Relaxed structures from a DFT study of Ge on Ta's site in Ta3N5 (Cmcm)

They can include metastable forms and reference structures, such as a clean host or a free molecule. Learned potentials proposed many of the starting structures, and made any amorphous part.

A periodic cell (GeN100Ta59, atomic moments summing to 0.8 μB), relaxed in r2SCAN:
160
Lattice="5.8084 -5.1308 10.2984 5.8084 -5.1308 -10.2984 13.553 5.1308 0" pbc="T T T"
Ta 15.489 -1.366 -9.683
N 13.552 -1.967 -9.539
N 5.805 -4.654 -9.058
Ta 9.67 -3.11 -7.718
Ta 13.542 -3.104 -7.72
N 11.61 -2.414 -7.722
N 15.484 -2.425 -7.724
N 9.655 -4.649 -6.376
N 13.537 -4.641 -6.374
N 15.511 0.479 -6.376
N 5.81 -4.577 -6.289
N 9.662 -1.987 -5.898
N 13.543 -1.966 -5.903
N 17.419 -1.967 -5.92
N 21.299 -1.968 -5.92
Ta 9.675 -6.497 -5.763
Ta 7.708 -1.367 -5.767
Ta 11.595 -1.376 -5.761
Ta 15.486 -1.37 -5.765
Ta 19.358 -1.35 -5.787
Ta 9.601 -3.755 -4.532
Ta 13.529 -3.753 -4.528
Ta 17.422 -3.747 -4.533
Ta 15.57 1.375 -4.533
Ge 5.81 -3.863 -4.44
N 3.992 -3.165 -4.41
N 7.627 -3.165 -4.409
N 11.585 -3.171 -4.39
N 15.483 -3.159 -4.391
N 19.36 -3.123 -4.41
N 13.585 1.957 -4.385
N 9.639 -5.608 -3.921
N 13.541 -5.605 -3.918
N 7.754 -0.477 -3.919
N 11.613 -0.482 -3.92
N 15.528 -0.478 -3.923
N 19.36 -0.507 -3.903
N 11.612 -7.833 -2.569
Ta 9.675 -7.147 -2.568
Ta 13.551 -7.144 -2.568
N 9.644 -2.705 -2.599
N 13.545 -2.694 -2.581
N 17.425 -2.71 -2.573
N 21.293 -2.712 -2.571
Ta 3.906 -2.007 -2.566
Ta 7.72 -2.007 -2.566
Ta 11.602 -2.027 -2.588
Ta 15.494 -2.018 -2.578
Ta 19.361 -1.983 -2.591
N 11.632 2.435 -2.577
N 15.529 2.424 -2.598
Ta 13.577 3.106 -2.581
N 5.81 -2.719 -2.528
N 9.671 -5.61 -1.224
N 13.55 -5.607 -1.224
N 17.424 -5.606 -1.225
N 21.299 -5.61 -1.225
N 3.899 -0.475 -1.219
N 7.721 -0.474 -1.217
N 11.608 -0.482 -1.232
N 15.498 -0.482 -1.229
N 19.361 -0.473 -1.214
N 9.676 -8.288 -0.757
N 13.553 -8.288 -0.758
N 11.605 -3.154 -0.772
N 15.484 -3.155 -0.762
N 9.687 1.97 -0.765
N 13.567 1.972 -0.772
N 3.872 -3.15 -0.741
N 19.358 -3.152 -0.748
N 7.747 -3.149 -0.741
Ta 11.614 -8.884 -0.6
Ta 9.671 -3.759 -0.611
Ta 13.546 -3.755 -0.617
Ta 17.429 -3.753 -0.618
Ta 21.287 -3.753 -0.617
Ta 5.81 -3.747 -0.628
Ta 7.745 1.379 -0.615
Ta 11.624 1.37 -0.624
Ta 15.5 1.369 -0.616
Ta 9.684 -6.504 0.627
Ta 13.545 -6.5 0.626
Ta 17.423 -6.491 0.618
Ta 3.876 -1.365 0.626
Ta 7.744 -1.363 0.628
Ta 11.614 -1.364 0.614
Ta 15.486 -1.369 0.617
Ta 19.361 -1.366 0.628
Ta 13.556 3.767 0.615
N 11.615 -7.098 0.755
N 15.49 -7.097 0.757
N 5.81 -1.967 0.773
N 9.681 -1.962 0.765
N 13.55 -1.967 0.758
N 17.421 -1.969 0.765
N 21.294 -1.972 0.761
N 11.618 3.16 0.755
N 15.491 3.164 0.764
N 5.81 -4.649 1.243
N 9.682 -4.645 1.227
N 13.543 -4.642 1.226
N 17.426 -4.642 1.232
N 21.29 -4.649 1.229
N 3.873 0.489 1.23
N 7.748 0.492 1.231
N 11.627 0.488 1.223
N 15.487 0.485 1.225
Ta 11.614 -8.245 2.621
N 9.668 -7.559 2.562
N 13.561 -7.558 2.561
Ta 5.808 -3.119 2.579
Ta 9.677 -3.109 2.585
Ta 13.549 -3.109 2.582
Ta 17.422 -3.109 2.581
Ta 21.301 -3.115 2.58
N 3.873 -2.429 2.577
N 7.743 -2.419 2.581
N 11.616 -2.42 2.578
N 15.489 -2.417 2.579
N 19.362 -2.418 2.581
Ta 11.61 2.026 2.573
Ta 15.49 2.024 2.575
N 13.55 2.721 2.577
N 5.822 -4.653 3.935
N 9.656 -4.629 3.93
N 13.582 -4.629 3.929
N 17.418 -4.649 3.927
N 11.616 0.488 3.921
N 15.493 0.486 3.923
N 11.615 -6.945 4.257
N 5.803 -1.97 4.397
N 9.678 -1.954 4.393
N 13.557 -1.957 4.392
N 17.436 -1.971 4.399
N 21.313 -1.99 4.401
Ta 9.714 -6.5 4.529
Ta 7.739 -1.362 4.537
Ta 11.618 -1.362 4.533
Ta 15.495 -1.366 4.536
Ta 19.38 -1.382 4.543
Ta 5.811 -3.758 5.772
Ta 9.68 -3.757 5.767
Ta 13.564 -3.758 5.766
Ta 17.447 -3.758 5.769
Ta 15.488 1.381 5.767
N 3.87 -3.158 5.912
N 7.743 -3.15 5.916
N 11.62 -3.156 5.913
N 15.501 -3.153 5.913
N 9.67 -5.609 6.378
N 11.628 -0.471 6.375
N 15.483 -0.472 6.378
N 19.373 -0.484 6.384
N 9.682 -2.692 7.728
N 13.559 -2.692 7.725
Ta 11.623 -2.011 7.722
Ta 15.498 -2.014 7.723
N 19.372 -0.478 9.073
N 11.619 -3.151 9.536
Ta 9.683 -3.751 9.686

A periodic cell (GeN100Ta59, charge +2, atomic moments summing to 0.7 μB), relaxed in r2SCAN:
160
Lattice="5.8084 -5.1308 10.2984 5.8084 -5.1308 -10.2984 13.553 5.1308 0" pbc="T T T"
Ta 15.474 -1.352 -9.675
N 13.542 -1.954 -9.533
N 5.804 -4.911 -8.465
Ta 9.677 -3.082 -7.721
Ta 13.543 -3.102 -7.723
N 11.596 -2.411 -7.717
N 15.464 -2.413 -7.726
N 5.806 -4.928 -7.113
N 9.669 -4.63 -6.385
N 13.545 -4.642 -6.381
N 15.506 0.508 -6.377
N 21.318 -1.968 -5.951
N 9.663 -1.96 -5.886
N 13.546 -1.961 -5.908
N 17.406 -1.969 -5.945
Ta 9.69 -6.486 -5.803
N 5.805 -2.247 -5.75
Ta 19.36 -1.468 -5.751
Ta 11.62 -1.359 -5.757
Ta 15.483 -1.355 -5.787
Ta 7.75 -1.406 -5.718
Ta 9.654 -3.758 -4.531
Ta 13.544 -3.75 -4.541
Ta 17.404 -3.756 -4.545
N 19.362 -3.081 -4.453
Ta 15.523 1.364 -4.518
N 15.49 -3.157 -4.4
N 11.616 -3.148 -4.39
N 3.871 -3.188 -4.313
N 7.745 -3.186 -4.325
N 13.56 2.013 -4.349
Ge 5.811 -3.595 -4.249
N 19.356 -0.341 -4.154
N 9.674 -5.612 -3.947
N 13.582 -5.607 -3.94
N 7.793 -0.481 -3.903
N 11.634 -0.469 -3.92
N 15.476 -0.483 -3.932
N 11.62 -7.807 -2.59
Ta 9.605 -7.106 -2.611
Ta 13.636 -7.117 -2.608
N 5.814 -2.686 -2.555
N 9.708 -2.682 -2.562
N 13.567 -2.708 -2.577
N 17.443 -2.654 -2.609
N 21.262 -2.63 -2.623
Ta 11.643 -2.013 -2.582
Ta 15.497 -2.006 -2.586
Ta 19.343 -1.898 -2.611
N 11.623 2.46 -2.555
Ta 13.539 3.167 -2.59
Ta 3.819 -1.994 -2.542
Ta 7.813 -2.003 -2.544
N 15.462 2.48 -2.539
N 19.362 -0.426 -1.278
N 9.673 -5.602 -1.237
N 13.578 -5.609 -1.236
N 17.441 -5.594 -1.229
N 21.265 -5.6 -1.226
N 3.902 -0.468 -1.204
N 7.765 -0.471 -1.206
N 11.629 -0.482 -1.228
N 15.49 -0.478 -1.232
Ta 11.616 -8.735 -0.866
N 9.645 -8.296 -0.806
N 13.577 -8.299 -0.791
N 11.636 -3.158 -0.761
N 15.509 -3.152 -0.768
N 19.363 -3.099 -0.832
N 9.675 1.985 -0.758
N 3.871 -3.145 -0.747
N 7.769 -3.147 -0.745
N 13.549 1.99 -0.718
Ta 9.705 -3.753 -0.609
Ta 13.568 -3.757 -0.623
Ta 5.824 -3.703 -0.635
Ta 17.444 -3.74 -0.633
Ta 21.273 -3.749 -0.634
Ta 7.743 1.379 -0.611
Ta 11.586 1.357 -0.62
Ta 15.512 1.359 -0.612
Ta 9.667 -6.508 0.591
Ta 13.567 -6.506 0.596
Ta 17.43 -6.475 0.611
Ta 3.882 -1.351 0.642
Ta 7.77 -1.357 0.636
Ta 11.632 -1.377 0.618
Ta 15.496 -1.38 0.616
Ta 19.362 -1.344 0.589
Ta 13.547 3.601 0.584
N 11.613 -7.254 0.675
N 21.298 -1.951 0.747
N 15.484 -7.081 0.758
N 5.826 -1.961 0.76
N 9.7 -1.98 0.773
N 13.567 -1.983 0.767
N 17.444 -1.958 0.758
N 11.589 3.162 0.774
N 15.509 3.167 0.778
N 9.726 -4.67 1.223
N 13.529 -4.667 1.22
N 5.815 -4.64 1.212
N 17.454 -4.624 1.214
N 21.293 -4.614 1.215
N 3.859 0.51 1.235
N 7.748 0.495 1.233
N 11.588 0.475 1.214
N 15.519 0.473 1.215
Ta 11.614 -8.132 2.594
N 9.693 -7.476 2.579
N 13.533 -7.479 2.581
Ta 5.825 -3.118 2.553
Ta 9.706 -3.137 2.578
Ta 13.553 -3.141 2.579
Ta 17.435 -3.107 2.573
Ta 21.296 -3.086 2.573
N 3.901 -2.422 2.57
N 7.765 -2.447 2.575
N 11.633 -2.443 2.576
N 15.501 -2.449 2.575
N 19.384 -2.395 2.579
Ta 11.593 1.999 2.57
Ta 15.504 2.002 2.568
N 13.55 2.572 2.554
N 5.825 -4.657 3.925
N 9.772 -4.685 3.931
N 13.479 -4.682 3.934
N 17.436 -4.635 3.929
N 11.597 0.475 3.924
N 15.511 0.476 3.923
N 5.821 -1.968 4.385
N 9.694 -1.983 4.382
N 13.564 -1.982 4.384
N 17.438 -1.962 4.391
N 21.315 -1.964 4.417
Ta 7.759 -1.364 4.512
Ta 11.628 -1.375 4.528
Ta 15.492 -1.379 4.529
Ta 19.364 -1.381 4.548
Ta 9.675 -6.538 4.58
Ta 5.824 -3.741 5.709
Ta 15.51 1.37 5.743
Ta 9.703 -3.771 5.75
Ta 13.559 -3.77 5.764
Ta 17.435 -3.751 5.772
N 3.878 -3.163 5.908
N 7.758 -3.161 5.908
N 11.629 -3.16 5.915
N 15.5 -3.152 5.91
N 9.641 -5.609 6.394
N 11.646 -0.47 6.369
N 15.48 -0.467 6.372
N 19.359 -0.449 6.409
N 9.708 -2.672 7.713
N 13.562 -2.696 7.722
Ta 11.649 -1.997 7.72
Ta 15.488 -2.001 7.723
N 19.351 -0.415 9.245
N 11.623 -3.139 9.538
Ta 9.7 -3.749 9.685

A periodic cell (GeN100Ta59, charge -1), relaxed in r2SCAN:
160
Lattice="5.8084 -5.1308 10.2984 5.8084 -5.1308 -10.2984 13.553 5.1308 0" pbc="T T T"
Ta 15.492 -1.364 -9.682
N 13.554 -1.964 -9.54
N 5.805 -4.652 -9.056
Ta 9.67 -3.107 -7.719
Ta 13.545 -3.102 -7.721
N 11.614 -2.415 -7.723
N 15.487 -2.427 -7.724
N 9.659 -4.647 -6.377
N 13.537 -4.64 -6.373
N 15.508 0.481 -6.375
N 5.81 -4.564 -6.277
N 9.666 -1.983 -5.901
N 13.546 -1.964 -5.903
N 17.423 -1.96 -5.921
N 21.298 -1.961 -5.921
Ta 9.675 -6.493 -5.762
Ta 7.709 -1.365 -5.765
Ta 11.598 -1.373 -5.762
Ta 15.489 -1.366 -5.764
Ta 19.361 -1.333 -5.782
Ta 9.604 -3.756 -4.535
Ta 13.531 -3.752 -4.528
Ta 17.426 -3.747 -4.533
Ta 15.57 1.374 -4.536
Ge 5.81 -3.861 -4.413
N 3.986 -3.163 -4.414
N 7.634 -3.161 -4.414
N 11.586 -3.171 -4.389
N 15.485 -3.158 -4.39
N 19.361 -3.127 -4.41
N 13.586 1.956 -4.384
N 9.637 -5.607 -3.921
N 13.544 -5.604 -3.919
N 7.754 -0.476 -3.92
N 11.616 -0.482 -3.921
N 15.533 -0.478 -3.923
N 19.364 -0.512 -3.902
N 11.612 -7.826 -2.568
Ta 9.676 -7.146 -2.568
Ta 13.551 -7.144 -2.567
N 9.646 -2.698 -2.598
N 13.546 -2.689 -2.581
N 17.427 -2.706 -2.572
N 21.295 -2.709 -2.57
Ta 3.905 -2.009 -2.566
Ta 7.724 -2.009 -2.568
Ta 11.604 -2.025 -2.587
Ta 15.497 -2.018 -2.578
Ta 19.363 -1.986 -2.591
N 11.633 2.44 -2.577
N 15.53 2.431 -2.597
Ta 13.578 3.108 -2.58
N 5.812 -2.739 -2.549
N 9.674 -5.61 -1.223
N 13.552 -5.607 -1.223
N 17.428 -5.606 -1.224
N 21.303 -5.611 -1.224
N 3.903 -0.477 -1.22
N 7.719 -0.475 -1.219
N 11.612 -0.482 -1.23
N 15.5 -0.481 -1.227
N 19.364 -0.48 -1.21
N 9.678 -8.288 -0.755
N 13.554 -8.29 -0.758
N 11.606 -3.157 -0.772
N 15.485 -3.156 -0.763
N 9.688 1.968 -0.766
N 13.569 1.968 -0.773
N 3.877 -3.152 -0.744
N 7.746 -3.151 -0.744
N 19.359 -3.158 -0.746
Ta 11.615 -8.886 -0.596
Ta 5.812 -3.759 -0.624
Ta 9.672 -3.762 -0.611
Ta 13.548 -3.756 -0.617
Ta 17.432 -3.753 -0.618
Ta 21.288 -3.754 -0.617
Ta 7.746 1.378 -0.617
Ta 11.627 1.369 -0.624
Ta 15.502 1.369 -0.616
Ta 9.686 -6.503 0.63
Ta 13.544 -6.5 0.629
Ta 17.423 -6.49 0.619
Ta 3.879 -1.362 0.625
Ta 7.744 -1.362 0.627
Ta 11.615 -1.364 0.616
Ta 15.489 -1.367 0.618
Ta 19.363 -1.362 0.627
Ta 13.558 3.77 0.619
N 11.616 -7.094 0.758
N 15.491 -7.096 0.756
N 5.811 -1.966 0.773
N 9.68 -1.961 0.765
N 13.551 -1.965 0.758
N 17.423 -1.968 0.766
N 21.295 -1.97 0.762
N 11.62 3.162 0.755
N 15.494 3.166 0.762
N 5.809 -4.647 1.243
N 9.68 -4.644 1.227
N 13.543 -4.642 1.225
N 17.422 -4.642 1.231
N 21.293 -4.649 1.229
N 3.872 0.49 1.229
N 7.749 0.493 1.229
N 11.626 0.488 1.222
N 15.489 0.487 1.224
Ta 11.613 -8.244 2.629
N 9.669 -7.566 2.563
N 13.563 -7.562 2.561
Ta 5.808 -3.116 2.58
Ta 9.676 -3.108 2.586
Ta 13.552 -3.109 2.584
Ta 17.424 -3.109 2.582
Ta 21.302 -3.113 2.579
N 3.874 -2.43 2.577
N 7.744 -2.42 2.582
N 11.616 -2.424 2.578
N 15.49 -2.419 2.579
N 19.361 -2.426 2.584
Ta 11.614 2.028 2.574
Ta 15.488 2.026 2.576
N 13.553 2.714 2.575
N 5.823 -4.65 3.936
N 9.646 -4.627 3.931
N 13.589 -4.627 3.929
N 17.42 -4.647 3.929
N 11.616 0.49 3.922
N 15.495 0.488 3.923
N 11.617 -6.923 4.247
N 5.804 -1.966 4.397
N 9.679 -1.951 4.394
N 13.558 -1.953 4.392
N 17.436 -1.968 4.399
N 21.314 -1.986 4.399
Ta 9.716 -6.497 4.534
Ta 7.738 -1.359 4.538
Ta 11.618 -1.36 4.533
Ta 15.497 -1.362 4.536
Ta 19.382 -1.377 4.541
Ta 5.812 -3.761 5.773
Ta 9.68 -3.758 5.766
Ta 13.566 -3.759 5.764
Ta 17.449 -3.757 5.77
Ta 15.488 1.381 5.767
N 3.872 -3.157 5.911
N 7.744 -3.151 5.917
N 11.621 -3.157 5.913
N 15.502 -3.153 5.915
N 9.68 -5.607 6.379
N 11.63 -0.47 6.374
N 15.485 -0.472 6.377
N 19.374 -0.484 6.384
N 9.682 -2.687 7.728
N 13.56 -2.688 7.725
Ta 11.624 -2.01 7.721
Ta 15.501 -2.013 7.723
N 19.374 -0.478 9.076
N 11.62 -3.154 9.534
Ta 9.684 -3.753 9.684

A periodic cell (GeN50Ta29, charge +2, atomic moments summing to 0.7 μB), relaxed in r2SCAN:
80
Lattice="0 -10.2616 0 0 0 10.2984 -9.6807 -5.1308 0" pbc="T T T"
Ta -7.727 -11.661 0.631
Ta -3.883 -11.635 0.636
Ta -5.79 -6.509 0.638
Ta -1.942 -6.529 0.635
N -9.679 -12.276 0.741
Ta -9.676 -6.52 0.66
N -5.816 -12.253 0.772
N -7.741 -7.112 0.762
N -3.861 -7.119 0.771
N -1.941 -1.981 0.764
N -7.709 -9.814 1.243
N -3.849 -9.792 1.244
N -0.001 -9.793 1.198
N -5.832 -4.662 1.243
N -1.977 -4.679 1.244
Ta -0.006 -8.239 2.535
N -0.001 -2.503 2.505
N -7.765 -12.679 2.589
Ta -7.675 -8.299 2.551
Ta -3.859 -8.264 2.588
N -5.78 -7.6 2.567
N -1.916 -7.538 2.585
Ta -2.02 -3.165 2.551
Ta -5.842 -3.137 2.591
N -3.904 -2.468 2.575
N -9.68 -15.067 3.822
N -7.765 -9.788 3.947
N -3.85 -9.786 3.942
N -5.835 -4.657 3.945
N -1.898 -4.654 3.947
N -7.713 -7.143 4.348
N -5.814 -12.23 4.398
N -3.867 -7.099 4.391
Ta -9.678 -6.767 4.356
N -1.964 -2.007 4.355
Ta -3.876 -11.643 4.544
N -0.002 -7.211 4.455
Ta -7.716 -11.632 4.559
Ta -5.799 -6.511 4.555
Ta -1.96 -6.498 4.553
N -0.007 -10.07 5.168
Ta -7.718 -8.875 5.787
Ta -3.83 -8.904 5.777
Ta -5.848 -3.769 5.783
Ta -1.961 -3.743 5.786
N -5.8 -8.294 5.928
N -3.873 -3.169 5.924
N -7.73 -13.385 5.967
Ge -0.002 -8.401 5.956
N -1.951 -8.252 5.971
N -9.674 -8.114 5.957
N -3.842 -10.756 6.383
N -7.753 -10.715 6.394
N -5.833 -5.624 6.387
N -1.945 -5.582 6.392
N -5.783 -12.953 7.746
Ta -3.861 -12.274 7.736
N 0 -7.779 7.729
Ta -5.802 -7.146 7.74
Ta -7.653 -12.25 7.753
N -7.726 -7.858 7.775
N -3.891 -7.821 7.759
Ta -2.013 -7.116 7.754
N -1.946 -2.714 7.767
Ta -9.675 -7.302 7.945
N -9.679 -5.641 8.969
N -3.872 -10.757 9.094
N -7.684 -10.748 9.097
N -5.807 -5.628 9.094
N -1.983 -5.614 9.097
N -7.75 -13.43 9.529
N -1.926 -8.298 9.534
Ta -0.002 -8.89 9.638
N -9.679 -8.361 9.572
N -5.782 -8.307 9.571
N -3.896 -3.177 9.562
Ta -7.665 -8.916 9.705
Ta -3.859 -8.909 9.698
Ta -5.823 -3.782 9.7
Ta -2.018 -3.784 9.711

A periodic cell (GeN50Ta29, charge +3), relaxed in HSE06:
80
Lattice="0 -10.2616 0 0 0 10.2984 -9.6807 -5.1308 0" pbc="T T T"
Ta -9.675 -6.747 0.55
Ta -7.715 -11.629 0.593
Ta -3.874 -11.613 0.632
Ta -5.797 -6.489 0.625
Ta -1.955 -6.499 0.598
N -9.679 -12.376 0.669
N -5.813 -12.224 0.765
N -7.725 -7.091 0.803
N -3.864 -7.099 0.767
N -1.953 -1.964 0.798
N -7.748 -9.783 1.202
N -3.86 -9.761 1.228
N -5.823 -4.631 1.223
N -1.934 -4.649 1.201
N 0.001 -10.024 1.925
N -7.763 -12.595 2.583
Ta -7.738 -8.287 2.585
Ta -3.889 -8.225 2.582
Ta 0 -8.047 2.595
N -5.782 -7.583 2.585
N -1.912 -7.44 2.581
Ta -1.955 -3.157 2.582
Ta -5.804 -3.097 2.58
N -3.897 -2.451 2.584
N -0.001 -2.536 2.565
N -0.001 -10.031 3.153
N -3.841 -9.768 3.928
N -5.828 -4.636 3.93
N -7.794 -9.797 3.959
N -1.88 -4.663 3.959
N -7.726 -7.098 4.348
N -5.821 -12.229 4.405
N -3.858 -7.103 4.401
N -1.949 -1.969 4.353
Ta -3.869 -11.623 4.523
N -0.002 -7.349 4.546
Ta -5.804 -6.49 4.534
Ta -7.717 -11.657 4.58
Ta -9.677 -6.691 4.614
Ta -1.96 -6.524 4.571
Ta -7.701 -8.885 5.768
Ta -3.849 -8.894 5.758
Ta -5.823 -3.762 5.76
Ta -1.979 -3.753 5.766
N -5.816 -8.268 5.921
N -9.675 -8.187 5.904
N -3.858 -3.144 5.918
N -7.734 -13.423 5.976
Ge 0.001 -8.707 6.003
N -1.941 -8.292 5.978
N -9.678 -5.464 6.172
N -7.676 -10.717 6.383
N -3.86 -10.735 6.356
N -5.816 -5.603 6.363
N -2.016 -5.586 6.381
N -5.748 -12.901 7.72
Ta -7.59 -12.24 7.71
Ta -3.817 -12.221 7.72
N -3.926 -7.78 7.73
N -0.002 -7.807 7.689
N -7.798 -7.749 7.729
Ta -5.848 -7.095 7.72
Ta -2.079 -7.106 7.711
Ta -9.672 -6.95 7.703
N -1.874 -2.61 7.726
N -7.723 -10.721 9.072
N -3.868 -10.728 9.098
N -5.797 -5.597 9.097
N -1.952 -5.589 9.073
N -9.68 -5.519 9.238
Ta -0.003 -8.701 9.416
N -7.71 -13.401 9.503
N -5.823 -8.27 9.534
N -1.966 -8.267 9.508
N -9.678 -8.22 9.538
N -3.857 -3.142 9.531
Ta -7.71 -8.896 9.67
Ta -3.894 -8.882 9.696
Ta -5.789 -3.753 9.696
Ta -1.977 -3.764 9.672

A periodic cell (GeN50Ta29, charge +2, net moment 1 μB), relaxed in HSE06:
80
Lattice="0 -10.2616 0 0 0 10.2984 -9.6807 -5.1308 0" pbc="T T T"
Ta -7.721 -11.638 0.603
Ta -3.866 -11.621 0.631
Ta -9.674 -6.658 0.591
Ta -5.804 -6.49 0.624
Ta -1.949 -6.508 0.607
N -9.679 -12.383 0.679
N -5.809 -12.227 0.766
N -7.729 -7.11 0.794
N -3.869 -7.097 0.766
N -1.948 -1.981 0.791
N -7.759 -9.791 1.206
N -3.863 -9.765 1.226
N -1.923 -4.657 1.206
N -5.821 -4.632 1.227
N -0.001 -10.022 1.84
N -7.76 -12.599 2.588
Ta -7.745 -8.289 2.581
Ta -3.88 -8.229 2.582
Ta -0.001 -8.125 2.593
N -5.784 -7.582 2.583
N -1.916 -7.452 2.585
Ta -1.947 -3.157 2.58
Ta -5.814 -3.101 2.586
N 0 -2.54 2.558
N -3.895 -2.447 2.587
N -9.68 -15.177 3.175
N -3.847 -9.769 3.931
N -5.824 -4.64 3.938
N -7.809 -9.802 3.952
N -1.865 -4.668 3.953
N -5.821 -12.227 4.411
N -7.732 -7.111 4.352
N -3.857 -7.102 4.405
N -1.945 -1.98 4.357
Ta -3.863 -11.627 4.526
Ta -5.81 -6.499 4.534
Ta -7.725 -11.664 4.577
N -0.002 -7.378 4.551
Ta -9.677 -6.59 4.558
Ta -1.95 -6.532 4.569
Ta -7.725 -8.877 5.758
Ta -3.852 -8.895 5.761
Ta -5.822 -3.756 5.766
Ta -1.953 -3.744 5.756
N -5.823 -8.272 5.922
N -9.675 -8.152 5.896
N -3.849 -3.145 5.92
N -7.731 -13.423 5.983
Ge 0 -8.703 6.004
N -1.948 -8.292 5.985
N -9.679 -5.444 6.17
N -7.701 -10.715 6.382
N -3.856 -10.736 6.361
N -5.82 -5.602 6.362
N -1.989 -5.584 6.379
N -5.75 -12.898 7.725
Ta -7.597 -12.232 7.714
Ta -3.815 -12.23 7.722
N -7.796 -7.754 7.726
N -3.925 -7.776 7.731
N -0.002 -7.808 7.695
Ta -5.849 -7.104 7.717
Ta -2.072 -7.098 7.714
Ta -9.672 -6.969 7.702
N -1.877 -2.614 7.724
N -7.741 -10.719 9.081
N -3.865 -10.728 9.098
N -5.802 -5.601 9.093
N -1.933 -5.587 9.081
N -9.68 -5.507 9.219
Ta -0.002 -8.704 9.433
N -7.706 -13.401 9.504
N -5.827 -8.272 9.532
N -1.968 -8.266 9.507
N -9.679 -8.196 9.534
N -3.853 -3.146 9.53
Ta -7.736 -8.882 9.679
Ta -3.896 -8.88 9.695
Ta -5.787 -3.757 9.698
Ta -1.953 -3.751 9.681

A periodic cell (GeN50Ta29, charge +1), relaxed in HSE06:
80
Lattice="0 -10.2616 0 0 0 10.2984 -9.6807 -5.1308 0" pbc="T T T"
Ta -7.746 -11.672 0.642
Ta -3.887 -11.644 0.637
Ta -5.788 -6.518 0.638
Ta -1.926 -6.539 0.642
N -0.001 -7.166 0.736
Ta -9.676 -6.537 0.667
N -5.822 -12.264 0.772
N -7.737 -7.126 0.761
N -3.859 -7.131 0.771
N -1.946 -1.992 0.762
N -7.724 -9.817 1.238
N -3.852 -9.797 1.237
N 0.001 -9.812 1.167
N -5.83 -4.668 1.236
N -1.964 -4.682 1.238
N -0.002 -2.479 2.503
N -7.76 -12.671 2.586
Ta -7.695 -8.289 2.555
Ta -3.859 -8.267 2.589
Ta -0.011 -8.305 2.588
N -5.784 -7.602 2.564
N -1.926 -7.53 2.588
Ta -2.006 -3.153 2.555
Ta -5.847 -3.139 2.593
N -3.904 -2.466 2.567
N -0.004 -9.893 3.79
N -7.767 -9.789 3.95
N -3.855 -9.787 3.948
N -1.907 -4.654 3.947
N -5.827 -4.656 3.95
N -7.711 -7.164 4.341
N -1.968 -2.03 4.345
N -5.806 -12.235 4.394
N -3.878 -7.105 4.392
Ta -9.677 -6.677 4.377
N -0.004 -7.212 4.475
Ta -7.713 -11.632 4.562
Ta -3.863 -11.643 4.551
Ta -5.812 -6.509 4.559
Ta -1.967 -6.498 4.552
N -0.014 -10.086 5.212
Ta -7.726 -8.862 5.774
Ta -3.832 -8.894 5.771
Ta -5.843 -3.761 5.778
Ta -1.949 -3.73 5.77
Ge 0 -8.434 5.937
N -5.806 -8.286 5.933
N -3.864 -3.159 5.929
N -7.712 -13.36 5.959
N -1.967 -8.225 5.964
N -9.673 -8.082 5.965
N -3.834 -10.752 6.377
N -7.747 -10.706 6.387
N -5.84 -5.62 6.381
N -1.937 -5.573 6.385
N -9.678 -12.931 7.7
N -5.781 -12.948 7.746
Ta -3.855 -12.271 7.738
Ta -7.659 -12.249 7.744
Ta -5.804 -7.143 7.742
Ta -2.002 -7.114 7.741
N -7.723 -7.86 7.781
N -3.89 -7.814 7.76
N -1.946 -2.715 7.774
Ta -9.673 -7.304 7.958
N -9.677 -5.652 8.969
N -7.687 -10.751 9.102
N -3.871 -10.757 9.1
N -5.805 -5.628 9.101
N -1.979 -5.617 9.103
N -7.751 -13.425 9.52
N -1.921 -8.292 9.523
Ta -0.001 -8.897 9.65
N -9.677 -8.362 9.577
N -5.778 -8.306 9.566
N -3.897 -3.175 9.559
Ta -7.66 -8.927 9.71
Ta -3.852 -8.908 9.702
Ta -5.827 -3.78 9.705
Ta -2.019 -3.794 9.716

A periodic cell (GeN50Ta29, net moment 1 μB), relaxed in HSE06:
80
Lattice="0 -10.2616 0 0 0 10.2984 -9.6807 -5.1308 0" pbc="T T T"
Ta -7.749 -11.636 0.625
Ta -3.882 -11.634 0.603
Ta -5.803 -6.508 0.604
Ta -1.932 -6.509 0.626
Ta -0.003 -1.377 0.619
N -5.814 -12.242 0.759
N -7.746 -7.109 0.757
N -3.877 -7.114 0.758
N -0.005 -7.11 0.76
N -1.948 -1.979 0.756
N -7.749 -9.778 1.218
N -3.884 -9.786 1.209
N -0.01 -9.799 1.248
N -5.815 -4.654 1.209
N -1.944 -4.647 1.216
N -7.746 -12.703 2.563
Ta -3.882 -8.258 2.571
Ta -0.015 -8.264 2.604
Ta -7.745 -8.242 2.569
N -5.808 -7.566 2.569
N -1.953 -7.569 2.563
Ta -5.83 -3.127 2.576
Ta -1.962 -3.113 2.567
N -3.888 -2.433 2.571
N -0.008 -2.422 2.579
N -7.724 -9.766 3.928
N -3.86 -9.792 3.925
N -5.817 -4.658 3.925
N -1.942 -4.633 3.926
N -0.005 -9.718 4.016
N -0.008 -6.967 4.27
N -5.83 -12.262 4.396
N -7.742 -7.101 4.373
N -3.866 -7.13 4.388
N -1.95 -1.976 4.375
Ta -7.777 -11.629 4.526
Ta -3.885 -11.644 4.527
Ta -5.801 -6.508 4.536
Ta -1.92 -6.496 4.523
Ta -0.003 -1.368 4.515
Ta -7.727 -8.885 5.768
Ta -3.804 -8.892 5.758
Ta -5.881 -3.758 5.76
Ta -1.952 -3.751 5.77
Ge -9.679 -14.127 5.868
N -7.859 -13.432 5.896
N -9.677 -8.255 5.892
N -5.78 -8.297 5.911
N -1.815 -8.293 5.89
N -3.892 -3.169 5.908
N -7.749 -10.739 6.365
N -3.839 -10.744 6.359
N -5.843 -5.613 6.362
N -1.956 -5.61 6.365
N -0.005 -0.502 6.393
N -5.838 -12.953 7.688
Ta -7.761 -12.27 7.735
Ta -3.874 -12.285 7.706
N -7.734 -7.832 7.718
N -3.836 -7.834 7.696
Ta -5.79 -7.153 7.709
Ta -9.674 -7.111 7.702
Ta -1.903 -7.137 7.741
N -1.937 -2.696 7.713
N 0 -7.85 7.771
N -7.768 -10.739 9.08
N -3.878 -10.747 9.066
N -9.676 -5.603 9.091
N -5.797 -5.614 9.068
N -1.907 -5.606 9.082
N -7.74 -13.412 9.546
N -9.679 -8.281 9.534
N -5.8 -8.282 9.517
N -1.94 -8.281 9.549
N -3.88 -3.156 9.512
Ta -7.753 -8.883 9.673
Ta -3.87 -8.894 9.675
Ta -0.002 -8.873 9.684
Ta -5.816 -3.765 9.681
Ta -1.935 -3.749 9.677
